Crystal record: Sn2Hf3GeSi2O16 (Pmm2)

This crystal was built from SnGe2SiO8 (Imm2; itself made from SiO2 by substitution) by replacing 75% of the Ge by Hf in an ordered pattern.

How was it computed?
The geometry is from PBEsol (VASP, 520 eV cutoff) under symmetry constraints. Single-point runs followed with the hybrid HSE06@PBE (GPAW).

Computing times, on virtual CPUs of a shared server
Method | k-points | One run
PBEsol (VASP) | 4×4×4 | not given
HSE06@PBE (GPAW) | 2×2×2 | 4.8 min on 6 CPUs
One run is the wall time to compute the 24-atom cell from scratch, at fixed geometry with those k-points, plus any analysis of its bands, orbitals and charges, which differs between methods.

What does the calculation predict?
Property | Method and value
Band gap (eV) | PBEsol gives 2.18, HSE06@PBE gives 4.03
Formation energy (eV/atom) | PBEsol gives −2.613
Volume per atom (Å³) | PBEsol gives 10.81

In PBEsol the gap is direct in this ordered cell; the valence edge is mainly O p.

What is known of its stability?
At 0 K, the machine-learned potential MACE-MPA-0 finds no imaginary vibration at the zone centre. Its PBEsol energy of mixing from SnGe2SiO8 and SnHf2SiO8 in the Imm2 structure is +17 meV/atom.

Where are the atoms?
The crystal is orthorhombic (Pmm2). Its primitive cell in POSCAR format:
Sn2Hf3GeSi2O16
1.0
6.0864 0 0
0 0 6.5229
0 -6.5341 0
O Si Hf Ge Sn
16 2 3 1 2
Direct
0.0318 0 0.686
0.517 0.5 0.1809
0.7492 0.2129 0
0.252 0.7172 0.5
0.0318 0 0.314
0.517 0.5 0.8191
0.252 0.2828 0.5
0.7492 0.7871 0
0.986 0.5 0.1791
0.4719 0 0.6838
0.2459 0.2158 0
0.751 0.6964 0.5
0.4719 0 0.3162
0.986 0.5 0.8209
0.751 0.3036 0.5
0.2459 0.7842 0
0.7457 0.5 0
0.2469 0 0.5
0.0004 0 0
0.4946 0.5 0.5
0.7527 0 0.5
0.2521 0.5 0
0.4936 0 0
0.0041 0.5 0.5